Relaxed structures: Nb8Ru

In Nb8Ru, every Ru atom was replaced by Fe, Cu or Os. Each began in the structure of Nb8Ru, and the atoms and the lattice relaxed within its symmetry.

Nb8Fe (I4/mmm), relaxed in PBEsol (GPAW):
{"group": "I4/mmm", "cell": {"a": 9.613, "c": 3.23}, "sites": [["Fe", "2a", 0, 0, 0], ["Nb", "8h", 0.1601, 0.1601, 0.5], ["Nb", "8i", 0, 0.3294, 0]]}

Nb8Cu (I4/mmm), relaxed in PBEsol (GPAW):
{"group": "I4/mmm", "cell": {"a": 9.547, "c": 3.336}, "sites": [["Cu", "2a", 0, 0, 0], ["Nb", "8h", 0.1632, 0.1632, 0.5], ["Nb", "8i", 0, 0.3294, 0]]}
